Relaxed structures: Hf2Zr3VN6

A uniaxial stress strained Hf2Zr3VN6 along [010]. Positive strain is tensile. Indices refer to the conventional cell of the ordered crystal (C2). The atoms and the rest of the lattice relaxed, so that the only stress is the imposed one.

Hf2Zr3VN6 (C2), -3% uniaxial strain along [010], relaxed in r2SCAN:
{"group": "C2", "cell": {"a": 5.556, "b": 9.306, "c": 5.529, "beta": 108.73}, "sites": [["Hf", "2a", 0, 0.419, 0], ["Hf", "2b", 0, 0.9136, 0.5], ["N", "4c", 0.2475, 0.4179, 0.7469], ["N", "4c", 0.2485, 0.5784, 0.2543], ["N", "4c", 0.2496, 0.7533, 0.7499], ["V", "2b", 0, 0.591, 0.5], ["Zr", "2a", 0, 0.0838, 0], ["Zr", "2a", 0, 0.7445, 0], ["Zr", "2b", 0, 0.2489, 0.5]]}

Hf2Zr3VN6 (C2), -3% uniaxial strain along [010], relaxed in PBEsol:
{"group": "C2", "cell": {"a": 5.518, "b": 9.226, "c": 5.495, "beta": 108.7}, "sites": [["Hf", "2a", 0, 0.4183, 0], ["Hf", "2b", 0, 0.9146, 0.5], ["N", "4c", 0.2455, 0.4191, 0.745], ["N", "4c", 0.2462, 0.5792, 0.255], ["N", "4c", 0.2469, 0.7514, 0.747], ["V", "2b", 0, 0.5889, 0.5], ["Zr", "2a", 0, 0.0838, 0], ["Zr", "2a", 0, 0.7458, 0], ["Zr", "2b", 0, 0.2493, 0.5]]}

Hf2Zr3VN6 (C2), -1.5% uniaxial strain along [010], relaxed in r2SCAN:
{"group": "C2", "cell": {"a": 5.537, "b": 9.45, "c": 5.51, "beta": 108.96}, "sites": [["Hf", "2a", 0, 0.4193, 0], ["Hf", "2b", 0, 0.9143, 0.5], ["N", "4c", 0.2479, 0.4176, 0.7473], ["N", "4c", 0.248, 0.5779, 0.2543], ["N", "4c", 0.2498, 0.7539, 0.7502], ["V", "2b", 0, 0.5917, 0.5], ["Zr", "2a", 0, 0.0839, 0], ["Zr", "2a", 0, 0.744, 0], ["Zr", "2b", 0, 0.2479, 0.5]]}

Hf2Zr3VN6 (C2), -1.5% uniaxial strain along [010], relaxed in PBEsol:
{"group": "C2", "cell": {"a": 5.499, "b": 9.369, "c": 5.476, "beta": 108.98}, "sites": [["Hf", "2a", 0, 0.4185, 0], ["Hf", "2b", 0, 0.9152, 0.5], ["N", "4c", 0.2458, 0.5788, 0.2549], ["N", "4c", 0.2458, 0.4188, 0.7453], ["N", "4c", 0.2471, 0.7519, 0.7474], ["V", "2b", 0, 0.5898, 0.5], ["Zr", "2a", 0, 0.0839, 0], ["Zr", "2a", 0, 0.7452, 0], ["Zr", "2b", 0, 0.2483, 0.5]]}

Hf2Zr3VN6 (C2), +1.5% uniaxial strain along [010], relaxed in r2SCAN:
{"group": "C2", "cell": {"a": 5.498, "b": 9.738, "c": 5.47, "beta": 109.39}, "sites": [["Hf", "2a", 0, 0.4199, 0], ["Hf", "2b", 0, 0.916, 0.5], ["N", "4c", 0.2469, 0.5769, 0.2544], ["N", "4c", 0.2489, 0.4171, 0.7483], ["N", "4c", 0.2499, 0.2553, 0.2493], ["V", "2b", 0, 0.5929, 0.5], ["Zr", "2a", 0, 0.0843, 0], ["Zr", "2a", 0, 0.7425, 0], ["Zr", "2b", 0, 0.2458, 0.5]]}

Hf2Zr3VN6 (C2), +1.5% uniaxial strain along [010], relaxed in PBEsol:
{"group": "C2", "cell": {"a": 5.462, "b": 9.654, "c": 5.437, "beta": 109.51}, "sites": [["Hf", "2a", 0, 0.419, 0], ["Hf", "2b", 0, 0.9165, 0.5], ["N", "4c", 0.2449, 0.5779, 0.255], ["N", "4c", 0.2467, 0.4184, 0.7462], ["N", "4c", 0.2476, 0.753, 0.7481], ["V", "2b", 0, 0.5915, 0.5], ["Zr", "2a", 0, 0.0842, 0], ["Zr", "2a", 0, 0.7437, 0], ["Zr", "2b", 0, 0.2464, 0.5]]}

Hf2Zr3VN6 (C2), +3% uniaxial strain along [010], relaxed in r2SCAN (doubtful):
{"group": "C2", "cell": {"a": 5.478, "b": 9.882, "c": 5.453, "beta": 109.56}, "sites": [["Hf", "2a", 0, 0.4202, 0], ["Hf", "2b", 0, 0.9169, 0.5], ["N", "4c", 0.2464, 0.5764, 0.2544], ["N", "4c", 0.2494, 0.4168, 0.7489], ["N", "4c", 0.2498, 0.256, 0.2492], ["V", "2b", 0, 0.5933, 0.5], ["Zr", "2a", 0, 0.0845, 0], ["Zr", "2a", 0, 0.7419, 0], ["Zr", "2b", 0, 0.2448, 0.5]]}

Hf2Zr3VN6 (C2), +3% uniaxial strain along [010], relaxed in PBEsol:
{"group": "C2", "cell": {"a": 5.444, "b": 9.797, "c": 5.419, "beta": 109.72}, "sites": [["Hf", "2a", 0, 0.4193, 0], ["Hf", "2b", 0, 0.9172, 0.5], ["N", "4c", 0.2445, 0.5774, 0.255], ["N", "4c", 0.2472, 0.4182, 0.7468], ["N", "4c", 0.2479, 0.7536, 0.7485], ["V", "2b", 0, 0.5924, 0.5], ["Zr", "2a", 0, 0.0844, 0], ["Zr", "2a", 0, 0.7429, 0], ["Zr", "2b", 0, 0.2455, 0.5]]}

Hf2Zr3VN6 (C2), +3% uniaxial strain along [010], other dimensions held, relaxed in r2SCAN:
{"group": "C2", "cell": {"a": 5.518, "b": 9.882, "c": 5.49, "beta": 109.2}, "sites": [["Hf", "2a", 0, 0.4203, 0], ["Hf", "2b", 0, 0.9163, 0.5], ["N", "4c", 0.247, 0.5763, 0.2543], ["N", "4c", 0.2492, 0.2563, 0.2486], ["N", "4c", 0.2499, 0.4164, 0.7494], ["V", "2b", 0, 0.5942, 0.5], ["Zr", "2a", 0, 0.0843, 0], ["Zr", "2a", 0, 0.7418, 0], ["Zr", "2b", 0, 0.245, 0.5]]}

Hf2Zr3VN6 (C2), +3% uniaxial strain along [010], other dimensions held, relaxed in PBEsol:
{"group": "C2", "cell": {"a": 5.481, "b": 9.797, "c": 5.457, "beta": 109.26}, "sites": [["Hf", "2a", 0, 0.4194, 0], ["Hf", "2b", 0, 0.9167, 0.5], ["N", "4c", 0.2449, 0.5773, 0.2552], ["N", "4c", 0.2477, 0.4178, 0.7473], ["N", "4c", 0.2483, 0.7539, 0.749], ["V", "2b", 0, 0.5934, 0.5], ["Zr", "2a", 0, 0.0843, 0], ["Zr", "2a", 0, 0.7426, 0], ["Zr", "2b", 0, 0.2455, 0.5]]}
